Relaxed structures: Al3NPAs

In Al3NPAs, one P atom in 8 (site 2 of 2) was replaced by C, Si or Sb. All runs used one cell of 48 atoms, in which the atoms and the lattice relaxed.

Al3NPAs (P1), relaxed in r2SCAN:
48
Lattice="-0.0122 7.2597 5.9843 0.0129 7.2599 -5.9845 -9.5525 -1.8154 0.0203" pbc="T T T"
P -4.208 7.259 -5.263
N -7.588 5.444 -5.238
Al -7.536 5.444 -3.32
Al -0.95 5.445 -3.347
Al -0.95 9.075 -3.347
Al -4.235 3.63 -2.959
Al -4.235 7.26 -2.959
P -8.478 3.63 -2.254
As -2 3.63 -2.251
P -8.478 7.259 -2.254
As -2 7.26 -2.251
As -1.999 10.89 -2.251
As -5.474 1.815 -2.175
As -5.474 5.445 -2.175
As -5.474 9.075 -2.175
Al -8.51 0 0.191
Al -1.745 0 0.184
Al -5.682 1.814 0.217
Al -8.51 3.629 0.191
Al -1.745 3.63 0.184
Al -5.682 5.444 0.217
Al -8.51 7.259 0.191
Al -1.745 7.26 0.184
Al -5.682 9.074 0.217
Al -8.51 10.889 0.191
Al -1.745 10.89 0.184
Al -5.682 12.704 0.217
N -7.601 1.814 0.746
N -0.852 1.815 0.722
P -4.221 3.629 0.721
N -7.6 5.444 0.746
N -0.852 5.445 0.722
P -4.22 7.259 0.721
N -7.6 9.074 0.746
N -0.852 9.075 0.722
P -4.22 10.889 0.721
N -0.852 12.705 0.722
Al -0.963 5.445 2.637
Al -0.962 9.075 2.637
Al -7.549 1.814 2.665
Al -7.549 5.444 2.665
Al -7.549 9.074 2.665
Al -4.248 3.63 3.026
Al -4.247 7.26 3.025
P -8.491 3.63 3.731
P -8.49 7.259 3.731
As -2.012 7.26 3.734
As -5.487 5.445 3.81

Al3NPAs (P1), relaxed in PBEsol:
48
Lattice="-0.0147 7.2428 5.968 0.016 7.2429 -5.9681 -9.5531 -1.8116 0.0248" pbc="T T T"
P -4.193 7.242 -5.269
N -7.597 5.431 -5.23
Al -7.545 5.431 -3.311
Al -0.948 5.433 -3.34
Al -0.947 9.054 -3.34
Al -4.235 3.62 -2.958
Al -4.235 7.241 -2.958
As -5.483 1.809 -2.164
P -8.479 3.621 -2.234
As -2.001 3.623 -2.237
As -5.483 5.431 -2.164
P -8.479 7.242 -2.234
As -2 7.244 -2.237
As -5.483 9.052 -2.164
As -2 10.865 -2.238
Al -8.505 -0.001 0.199
Al -1.726 0 0.199
Al -5.688 1.81 0.237
Al -8.505 3.621 0.199
Al -1.726 3.622 0.199
Al -5.688 5.431 0.237
Al -8.504 7.242 0.199
Al -1.726 7.243 0.199
Al -5.687 9.053 0.237
Al -8.504 10.864 0.199
Al -1.725 10.865 0.199
Al -5.687 12.674 0.237
N -7.613 1.81 0.738
N -0.848 1.811 0.713
P -4.208 3.621 0.7
N -7.612 5.431 0.738
N -0.848 5.433 0.713
P -4.208 7.242 0.7
N -7.612 9.053 0.738
N -0.848 9.054 0.713
P -4.208 10.863 0.699
N -0.847 12.675 0.713
Al -0.963 5.433 2.628
Al -0.963 9.054 2.628
Al -7.561 1.81 2.657
Al -7.561 5.431 2.657
Al -7.56 9.052 2.657
Al -4.251 3.62 3.01
Al -4.25 7.241 3.01
P -8.494 3.62 3.734
P -8.494 7.242 3.734
As -2.016 7.244 3.731
As -5.498 5.431 3.804

Al3NPAs (P1), relaxed in HSE06:
48
Lattice="-0.0104 7.2851 5.9674 0.0102 7.2852 -5.9675 -9.5074 -1.8211 0.0168" pbc="T T T"
N -7.55 5.464 -5.228
P -4.178 7.285 -5.247
Al -7.507 5.464 -3.312
Al -0.959 5.464 -3.34
Al -0.959 9.107 -3.34
Al -4.238 3.642 -2.94
Al -4.239 7.284 -2.94
P -8.443 3.643 -2.253
P -8.443 7.285 -2.253
As -5.449 1.821 -2.171
As -1.996 3.643 -2.248
As -5.45 5.463 -2.171
As -1.996 7.286 -2.248
As -5.45 9.106 -2.171
As -1.996 10.928 -2.248
Al -8.465 0 0.182
Al -1.735 0 0.182
Al -5.636 1.821 0.22
Al -8.465 3.643 0.182
Al -1.735 3.643 0.182
Al -5.636 5.464 0.22
Al -8.465 7.285 0.182
Al -1.735 7.285 0.182
Al -5.636 9.107 0.219
Al -8.465 10.928 0.182
Al -1.735 10.928 0.182
Al -5.636 12.749 0.219
N -7.561 1.821 0.739
N -0.844 1.821 0.716
P -4.188 3.643 0.72
N -7.561 5.464 0.739
N -0.844 5.464 0.716
P -4.188 7.285 0.72
N -7.561 9.107 0.739
N -0.844 9.107 0.716
P -4.188 10.928 0.72
N -0.844 12.749 0.716
Al -0.969 5.464 2.628
Al -0.969 9.107 2.628
Al -7.517 1.821 2.656
Al -7.518 5.464 2.656
Al -7.518 9.106 2.656
Al -4.249 3.642 3.027
Al -4.249 7.284 3.027
P -8.454 3.643 3.714
P -8.454 7.285 3.714
As -2.006 7.286 3.719
As -5.46 5.463 3.797

Al3NPAs (P1), relaxed in HISS:
48
Lattice="-0.0109 7.2531 5.9525 0.0109 7.2532 -5.9527 -9.4743 -1.8133 0.0177" pbc="T T T"
N -7.521 5.44 -5.21
P -4.169 7.253 -5.227
Al -7.475 5.44 -3.301
Al -0.953 5.44 -3.33
Al -0.953 9.067 -3.33
Al -4.217 3.626 -2.929
Al -4.217 7.252 -2.929
As -5.425 1.813 -2.166
P -8.411 3.627 -2.25
As -1.986 3.627 -2.243
As -5.425 5.439 -2.166
P -8.411 7.253 -2.25
As -1.986 7.254 -2.243
As -5.425 9.066 -2.166
As -1.986 10.88 -2.243
Al -8.44 0 0.18
Al -1.739 0 0.175
Al -5.619 1.813 0.211
Al -8.44 3.627 0.18
Al -1.739 3.627 0.175
Al -5.619 5.44 0.211
Al -8.44 7.253 0.18
Al -1.739 7.253 0.175
Al -5.619 9.066 0.211
Al -8.44 10.88 0.18
Al -1.739 10.88 0.175
Al -5.619 12.693 0.211
N -7.532 1.813 0.742
N -0.844 1.814 0.719
P -4.18 3.626 0.726
N -7.532 5.44 0.742
N -0.844 5.44 0.719
P -4.18 7.253 0.726
N -7.532 9.066 0.742
N -0.844 9.067 0.719
P -4.18 10.88 0.726
N -0.844 12.693 0.719
Al -0.964 5.44 2.623
Al -0.964 9.067 2.623
Al -7.486 1.813 2.651
Al -7.486 5.44 2.651
Al -7.486 9.066 2.651
Al -4.228 3.626 3.023
Al -4.228 7.252 3.023
P -8.422 3.626 3.703
P -8.422 7.253 3.703
As -1.997 7.254 3.709
As -5.436 5.439 3.786

C substituting for P (site 2 of 2) in Al3NPAs (P1), 1 in 8, relaxed in r2SCAN:
48
Lattice="-0.0019 7.1312 5.9158 0.0072 7.1283 -5.9122 -9.5759 -1.7858 0.0067" pbc="T T T"
P -4.185 7.129 -5.223
N -7.633 5.406 -5.118
Al -0.925 5.335 -3.284
Al -0.691 8.914 -3.174
Al -7.693 5.568 -3.148
Al -7.7 8.689 -3.15
Al -4.257 3.552 -2.923
Al -4.2 7.142 -2.936
C -8.532 7.128 -2.303
As -2.028 3.535 -2.204
P -8.485 3.58 -2.231
As -5.528 5.374 -2.194
As -1.988 7.155 -2.214
As -5.546 8.891 -2.187
As -2.023 10.66 -2.228
As -5.551 1.776 -2.127
Al -8.567 7.128 -0.246
Al -8.519 -0.003 0.178
Al -1.703 0.033 0.231
Al -8.517 3.513 0.195
Al -1.711 3.529 0.237
Al -5.706 5.333 0.183
Al -1.738 7.111 0.187
Al -5.7 8.921 0.19
Al -8.507 10.741 0.195
Al -1.729 10.719 0.172
Al -5.737 1.767 0.283
Al -5.728 12.487 0.289
N -0.817 8.918 0.621
P -4.206 3.558 0.689
N -7.612 5.284 0.653
N -0.849 5.331 0.728
P -4.214 7.123 0.72
N -7.608 8.968 0.653
P -4.201 10.697 0.704
N -0.839 12.492 0.727
N -7.642 1.718 0.793
N -0.812 1.781 0.78
Al -0.897 8.919 2.527
Al -7.574 5.339 2.558
Al -0.941 5.351 2.632
Al -7.577 8.913 2.556
Al -4.26 3.558 2.975
Al -4.247 7.127 3.01
P -8.499 3.545 3.683
P -8.509 7.127 3.663
As -2.018 7.168 3.708
As -5.541 5.338 3.789

Si substituting for P (site 2 of 2) in Al3NPAs (P1), 1 in 8, relaxed in r2SCAN:
48
Lattice="-0.0485 7.2799 6.0327 -0.0214 7.2877 -6.0425 -9.45 -1.7776 0.0238" pbc="T T T"
N -7.531 5.47 -5.33
P -4.208 7.322 -5.295
Al -0.934 9.144 -3.455
Al -7.504 5.486 -3.413
Al -0.956 5.483 -3.389
Al -4.216 3.667 -2.996
Al -4.213 7.318 -2.986
P -8.384 3.679 -2.265
As -1.985 3.671 -2.266
As -1.949 7.334 -2.27
As -2.027 10.886 -2.271
As -5.399 1.831 -2.191
As -5.436 5.492 -2.191
Si -8.344 7.305 -2.194
As -5.527 9.079 -2.187
Al -8.422 0.043 0.175
Al -1.741 0.002 0.175
Al -5.628 1.862 0.197
Al -8.443 3.703 0.187
Al -1.753 3.664 0.168
Al -5.661 5.485 0.215
Al -1.768 7.31 0.197
Al -5.679 9.141 0.224
Al -1.781 10.919 0.19
Al -8.472 10.956 0.187
Al -5.674 12.77 0.193
Al -8.463 7.336 0.252
N -0.864 1.828 0.683
N -7.537 1.889 0.706
P -4.195 3.675 0.74
N -0.884 5.473 0.732
P -4.227 7.312 0.719
P -4.227 10.955 0.724
N -0.912 12.746 0.724
N -7.548 5.462 0.79
N -0.912 9.109 0.772
N -7.566 9.177 0.793
Al -7.562 1.885 2.616
Al -7.509 5.48 2.7
Al -1.011 5.456 2.651
Al -7.511 9.147 2.705
Al -1.016 9.107 2.683
Al -4.256 3.622 3.045
Al -4.253 7.286 3.027
P -8.44 3.672 3.774
As -5.446 5.456 3.844
P -8.429 7.311 3.756
As -2.034 7.271 3.771

Sb substituting for P (site 2 of 2) in Al3NPAs (P1), 1 in 8, relaxed in r2SCAN:
48
Lattice="-0.0152 7.3053 6.0367 0.0172 7.304 -6.035 -9.5782 -1.8275 0.0261" pbc="T T T"
N -7.578 5.411 -5.319
P -4.245 7.3 -5.291
Al -1.107 9.125 -3.457
Al -7.476 5.336 -3.417
Al -0.953 5.492 -3.393
Al -4.216 3.645 -2.988
Al -4.304 7.287 -2.974
P -8.517 3.633 -2.262
As -1.981 3.666 -2.276
As -2.056 7.288 -2.284
As -2.005 10.981 -2.274
As -5.46 1.829 -2.198
As -5.474 5.428 -2.171
Sb -8.493 7.301 -2.206
As -5.458 9.165 -2.176
Al -8.545 -0.004 0.214
Al -1.779 -0.02 0.156
Al -5.673 1.842 0.184
Al -8.526 3.676 0.196
Al -1.763 3.673 0.155
Al -5.7 5.472 0.232
Al -1.755 7.318 0.175
Al -5.701 9.136 0.227
Al -8.529 10.933 0.199
Al -1.75 10.941 0.185
Al -5.677 12.764 0.186
Al -8.525 7.302 0.394
N -0.889 1.825 0.679
N -7.59 1.892 0.717
P -4.225 3.659 0.74
N -0.854 5.493 0.72
P -4.249 7.305 0.722
P -4.223 10.95 0.735
N -0.858 12.776 0.723
N -7.605 5.466 0.816
N -7.606 9.142 0.816
N -0.877 9.126 0.784
Al -7.487 1.96 2.62
Al -0.956 5.478 2.641
Al -7.56 5.473 2.732
Al -7.557 9.137 2.735
Al -0.98 9.124 2.701
Al -4.265 7.305 3.034
Al -4.251 3.675 3.055
P -8.524 3.672 3.775
As -5.49 5.491 3.842
P -8.511 7.303 3.779
As -2.025 7.285 3.757

Sb substituting for P (site 2 of 2) in Al3NPAs (P1), 1 in 8, relaxed in PBEsol:
48
Lattice="-0.0161 7.285 6.0182 0.019 7.285 -6.0183 -9.5767 -1.8231 0.0283" pbc="T T T"
N -7.586 5.404 -5.321
P -4.226 7.282 -5.289
Al -1.115 9.099 -3.454
Al -7.481 5.321 -3.416
Al -0.955 5.485 -3.389
Al -4.209 3.639 -2.991
Al -4.315 7.264 -2.97
As -1.979 3.662 -2.264
As -2.068 7.269 -2.27
As -2.001 10.952 -2.257
As -5.462 1.828 -2.195
P -8.524 3.632 -2.246
As -5.485 5.406 -2.154
Sb -8.495 7.277 -2.191
As -5.468 9.142 -2.163
Al -8.533 -0.005 0.225
Al -1.757 -0.021 0.168
Al -5.675 1.836 0.197
Al -8.516 3.667 0.193
Al -1.74 3.665 0.168
Al -1.732 7.301 0.186
Al -8.521 10.903 0.195
Al -1.731 10.911 0.203
Al -5.678 12.733 0.198
Al -5.705 5.454 0.259
Al -5.709 9.112 0.252
Al -8.514 7.282 0.41
N -0.883 1.82 0.665
N -7.601 1.877 0.697
P -4.209 3.646 0.722
N -0.844 5.481 0.707
P -4.236 7.285 0.689
P -4.212 10.921 0.711
N -0.849 12.741 0.709
N -7.618 5.445 0.813
N -7.621 9.122 0.813
N -0.87 9.102 0.782
Al -7.497 1.952 2.604
Al -0.955 5.462 2.628
Al -7.57 5.452 2.731
Al -7.57 9.119 2.733
Al -0.982 9.097 2.699
Al -4.246 3.662 3.04
Al -4.266 7.287 3.006
P -8.527 3.653 3.774
As -5.492 5.476 3.827
P -8.508 7.283 3.777
As -2.033 7.259 3.751
